Relaxed structures: WB4

In WB4, every W atom was replaced by Nb, Mo or Ta. Each began in the structure of WB4, and the atoms and the lattice relaxed within its symmetry.

WB4 (P63/mmc), relaxed in SCAN (GPAW):
{"group": "P6_3/mmc", "cell": {"a": 2.939, "c": 10.926}, "sites": [["B", "4f", "1/3", "2/3", 0.0459], ["B", "4f", "1/3", "2/3", 0.6111], ["W", "2c", "1/3", "2/3", 0.25]]}

WB4 (P63/mmc), relaxed in HSE06 (our DFT code):
{"group": "P6_3/mmc", "cell": {"a": 2.94, "c": 10.929}, "sites": [["B", "4f", "1/3", "2/3", 0.0458], ["B", "4f", "1/3", "2/3", 0.6114], ["W", "2c", "1/3", "2/3", 0.25]]}

WB4 (P63/mmc), relaxed in HISS+SOC (our DFT code):
{"group": "P6_3/mmc", "cell": {"a": 2.931, "c": 10.881}, "sites": [["B", "4f", "1/3", "2/3", 0.0462], ["B", "4f", "1/3", "2/3", 0.6112], ["W", "2c", "1/3", "2/3", 0.25]]}

NbB4 (P63/mmc), relaxed in SCAN (GPAW):
{"group": "P6_3/mmc", "cell": {"a": 2.974, "c": 11.404}, "sites": [["B", "4f", "1/3", "2/3", 0.0442], ["B", "4f", "1/3", "2/3", 0.6051], ["Nb", "2c", "1/3", "2/3", 0.25]]}

NbB4 (P63/mmc), relaxed in HSE06 (our DFT code):
{"group": "P6_3/mmc", "cell": {"a": 2.965, "c": 11.401}, "sites": [["B", "4f", "1/3", "2/3", 0.0434], ["B", "4f", "1/3", "2/3", 0.6058], ["Nb", "2c", "1/3", "2/3", 0.25]]}

NbB4 (P63/mmc), relaxed in HISS+SOC (our DFT code):
{"group": "P6_3/mmc", "cell": {"a": 2.956, "c": 11.372}, "sites": [["B", "4f", "1/3", "2/3", 0.0428], ["B", "4f", "1/3", "2/3", 0.6057], ["Nb", "2c", "1/3", "2/3", 0.25]]}

MoB4 (P63/mmc), relaxed in SCAN (GPAW):
{"group": "P6_3/mmc", "cell": {"a": 2.938, "c": 10.936}, "sites": [["B", "4f", "1/3", "2/3", 0.045], ["B", "4f", "1/3", "2/3", 0.6112], ["Mo", "2c", "1/3", "2/3", 0.25]]}

MoB4 (P63/mmc), relaxed in HSE06 (our DFT code):
{"group": "P6_3/mmc", "cell": {"a": 2.932, "c": 10.904}, "sites": [["B", "4f", "1/3", "2/3", 0.0449], ["B", "4f", "1/3", "2/3", 0.6121], ["Mo", "2c", "1/3", "2/3", 0.25]]}

MoB4 (P63/mmc), relaxed in HISS+SOC (our DFT code):
{"group": "P6_3/mmc", "cell": {"a": 2.922, "c": 10.859}, "sites": [["B", "4f", "1/3", "2/3", 0.0449], ["B", "4f", "1/3", "2/3", 0.612], ["Mo", "2c", "1/3", "2/3", 0.25]]}

TaB4 (P63/mmc), relaxed in LDA (VASP):
{"group": "P6_3/mmc", "cell": {"a": 2.942, "c": 11.328}, "sites": [["B", "4f", "1/3", "2/3", 0.044], ["B", "4f", "1/3", "2/3", 0.6058], ["Ta", "2c", "1/3", "2/3", 0.25]]}

TaB4 (P63/mmc), relaxed in SCAN (GPAW):
{"group": "P6_3/mmc", "cell": {"a": 2.963, "c": 11.358}, "sites": [["B", "4f", "1/3", "2/3", 0.0443], ["B", "4f", "1/3", "2/3", 0.6057], ["Ta", "2c", "1/3", "2/3", 0.25]]}

TaB4 (P63/mmc), relaxed in HSE06 (our DFT code):
{"group": "P6_3/mmc", "cell": {"a": 2.964, "c": 11.387}, "sites": [["B", "4f", "1/3", "2/3", 0.0435], ["B", "4f", "1/3", "2/3", 0.6059], ["Ta", "2c", "1/3", "2/3", 0.25]]}

TaB4 (P63/mmc), relaxed in HISS+SOC (our DFT code):
{"group": "P6_3/mmc", "cell": {"a": 2.954, "c": 11.347}, "sites": [["B", "4f", "1/3", "2/3", 0.0429], ["B", "4f", "1/3", "2/3", 0.606], ["Ta", "2c", "1/3", "2/3", 0.25]]}
